Relaxed structures: YSc2In2N5

Films of YSc2In2N5 with (010) faces were cut to different thicknesses. Each has the bulk's composition, and bare surfaces. Indices refer to the conventional cell of the ordered crystal (Imm2). The in-plane lattice was held at the bulk's, and all atoms relaxed.

The (010) surface of YSc2In2N5 (Imm2), 4.7 Å film, relaxed in PBE (VASP):
20
Lattice="16.4086 0 0 0 3.3155 0 0 0 15.3486" pbc="T T F"
N 4.849 0 6.333
Y 6.552 1.658 6.4
N 11.481 0 6.52
In 3.24 1.658 6.477
N 1.55 0 6.581
N 8.296 0 6.599
N 14.815 0 6.65
Sc 9.934 1.658 6.645
In 13.133 1.658 6.617
Sc 16.397 1.658 6.641
Sc 1.73 0 8.704
In 4.928 0 8.732
Sc 8.193 0 8.708
N 0.092 1.658 8.75
N 6.611 1.658 8.699
N 3.276 1.658 8.828
N 9.754 1.658 8.768
In 11.444 0 8.871
Y 14.756 0 8.949
N 13.054 1.658 9.016

The (010) surface of YSc2In2N5 (Imm2), 7.0 Å film, relaxed in PBE (VASP):
30
Lattice="16.4086 0 0 0 3.3155 0 0 0 17.6973" pbc="T T F"
N 4.847 0 6.471
N 11.463 0 6.498
N 14.85 0 6.472
In 3.214 1.658 6.529
Y 6.569 1.658 6.525
In 13.155 1.658 6.463
N 1.535 0 6.58
N 8.297 0 6.629
Sc 0.028 1.658 6.598
Sc 9.901 1.658 6.673
Sc 1.677 0 8.849
In 4.882 0 8.849
Sc 8.231 0 8.849
In 11.507 0 8.849
Y 14.708 0 8.849
N 0.065 1.658 8.849
N 3.227 1.658 8.849
N 6.643 1.658 8.849
N 9.778 1.658 8.849
N 13.082 1.658 8.849
Sc 9.901 1.658 11.025
N 1.535 0 11.118
N 8.297 0 11.068
Sc 0.028 1.658 11.1
N 4.847 0 11.226
N 11.463 0 11.2
N 14.85 0 11.226
In 3.214 1.658 11.168
Y 6.569 1.658 11.172
In 13.155 1.658 11.234

The (010) surface of YSc2In2N5 (Imm2), 9.4 Å film, relaxed in PBE (VASP):
40
Lattice="16.4086 0 0 0 3.3155 0 0 0 20.0459" pbc="T T F"
N 4.836 0 6.431
N 11.484 0 6.516
N 14.837 0 6.529
In 3.203 1.658 6.515
Y 6.594 1.658 6.471
In 13.158 1.658 6.504
N 1.533 0 6.607
N 8.314 0 6.6
Sc 0.015 1.658 6.633
Sc 9.911 1.658 6.668
In 4.895 0 8.769
Sc 8.247 0 8.82
N 0.069 1.658 8.843
N 6.666 1.658 8.755
N 9.761 1.658 8.833
Sc 1.668 0 8.856
In 11.471 0 8.86
Y 14.721 0 8.906
N 3.225 1.658 8.858
N 13.07 1.658 8.923
N 4.866 0 11.123
Y 6.517 1.658 11.14
N 1.556 0 11.213
N 8.273 0 11.203
N 11.429 0 11.188
Sc 0.043 1.658 11.226
In 3.267 1.658 11.186
Sc 9.872 1.658 11.19
N 14.87 0 11.291
In 13.099 1.658 11.277
Sc 1.706 0 13.378
Sc 8.22 0 13.413
N 0.11 1.658 13.446
N 9.737 1.658 13.439
In 4.953 0 13.542
In 11.407 0 13.531
N 3.279 1.658 13.53
N 6.633 1.658 13.517
Y 14.798 0 13.575
N 13.04 1.658 13.615
